Relaxed structures: NaRhSe2

Superlattices of NaRhSe2 and NaSbSe2 were built with (10-10) interfaces. Each has n planes of Rh and then n of Sb, and n was varied. Indices refer to the conventional cell of the ordered crystal (R-3m). Each stands free: its atoms and lattice relaxed, so the two kinds of layer share one in-plane lattice. The two pure crystals are given unstrained, in the same structure.

NaRhSe2 (R-3m), relaxed in r2SCAN (our DFT code):
{"group": "R-3m", "cell": {"a": 3.778, "c": 19.758}, "sites": [["Na", "3a", 0, 0, 0], ["Rh", "3b", 0, 0, 0.5], ["Se", "6c", 0, 0, 0.2306]]}

NaRhSe2 (R-3m), relaxed in BEEF-vdW (VASP):
{"group": "R-3m", "cell": {"a": 3.835, "c": 19.871}, "sites": [["Na", "3a", 0, 0, 0], ["Rh", "3b", 0, 0, 0.5], ["Se", "6c", 0, 0, 0.2307]]}

Na2RhSbSe4 (P2/m), 1 + 1 superlattice, relaxed in PBEsol (our DFT code):
{"group": "P2/m", "cell": {"a": 6.685, "b": 3.901, "c": 7.304, "beta": 108.07}, "sites": [["Na", "1a", 0, 0, 0], ["Na", "1e", 0.5, 0.5, 0], ["Rh", "1f", 0, 0.5, 0.5], ["Sb", "1g", 0.5, 0, 0.5], ["Se", "2m", 0.1993, 0, 0.6978], ["Se", "2n", 0.2269, 0.5, 0.2797]]}

Na2RhSbSe4 (P2/m), 1 + 1 superlattice, relaxed in BEEF-vdW (VASP):
{"group": "P2/m", "cell": {"a": 6.868, "b": 3.989, "c": 7.352, "beta": 108.29}, "sites": [["Na", "1a", 0, 0, 0], ["Na", "1e", 0.5, 0.5, 0], ["Rh", "1f", 0, 0.5, 0.5], ["Sb", "1g", 0.5, 0, 0.5], ["Se", "2m", 0.2039, 0, 0.7022], ["Se", "2n", 0.2298, 0.5, 0.2761]]}

Na2RhSbSe4 (P21/m), 2 + 2 superlattice, relaxed in PBEsol (our DFT code):
{"group": "P2_1/m", "cell": {"a": 8.267, "b": 3.897, "c": 11.429, "beta": 94.41}, "sites": [["Na", "2e", 0.1233, 0.25, 0.1201], ["Na", "2e", 0.3749, 0.75, 0.3786], ["Rh", "2e", 0.3868, 0.75, 0.8817], ["Sb", "2e", 0.1307, 0.25, 0.6302], ["Se", "2e", 0.1191, 0.25, 0.3677], ["Se", "2e", 0.1884, 0.25, 0.8731], ["Se", "2e", 0.3764, 0.75, 0.6593], ["Se", "2e", 0.421, 0.75, 0.0971]]}

Na2RhSbSe4 (P21/m), 2 + 2 superlattice, relaxed in BEEF-vdW (VASP):
{"group": "P2_1/m", "cell": {"a": 8.378, "b": 3.976, "c": 11.621, "beta": 93.82}, "sites": [["Na", "2e", 0.1238, 0.25, 0.1183], ["Na", "2e", 0.3744, 0.75, 0.3757], ["Rh", "2e", 0.3868, 0.75, 0.8818], ["Sb", "2e", 0.1305, 0.25, 0.6316], ["Se", "2e", 0.1194, 0.25, 0.3648], ["Se", "2e", 0.1832, 0.25, 0.8726], ["Se", "2e", 0.3768, 0.75, 0.6561], ["Se", "2e", 0.4179, 0.75, 0.0982]]}

NaSbSe2 (R-3m), relaxed in r2SCAN (our DFT code):
{"group": "R-3m", "cell": {"a": 4.122, "c": 21.074}, "sites": [["Na", "3a", 0, 0, 0], ["Sb", "3b", 0, 0, 0.5], ["Se", "6c", 0, 0, 0.2448]]}

NaSbSe2 (R-3m), relaxed in BEEF-vdW (VASP):
{"group": "R-3m", "cell": {"a": 4.172, "c": 21.249}, "sites": [["Na", "3a", 0, 0, 0], ["Sb", "3b", 0, 0, 0.5], ["Se", "6c", 0, 0, 0.2452]]}
